Relaxed structures: Pr2S2Te

In Pr2S2Te, every Pr atom was replaced by Y, La or Ce. Each began in the structure of Pr2S2Te, and the atoms and the lattice relaxed within its symmetry.

La2S2Te (I4/mmm), unstable to distortion according to a learned potential, relaxed in PBEsol (VASP):
{"group": "I4/mmm", "cell": {"a": 4.533, "c": 14.099}, "sites": [["La", "4e", 0, 0, 0.3603], ["S", "4d", 0, 0.5, 0.25], ["Te", "2a", 0, 0, 0]]}

Y2S2Te (I4/mmm), held on the lattice of Pr2S2Te, relaxed in PBEsol (VASP):
{"group": "I4/mmm", "cell": {"a": 4.416, "c": 13.667}, "sites": [["S", "4d", 0, 0.5, 0.25], ["Te", "2a", 0, 0, 0], ["Y", "4e", 0, 0, 0.3556]]}
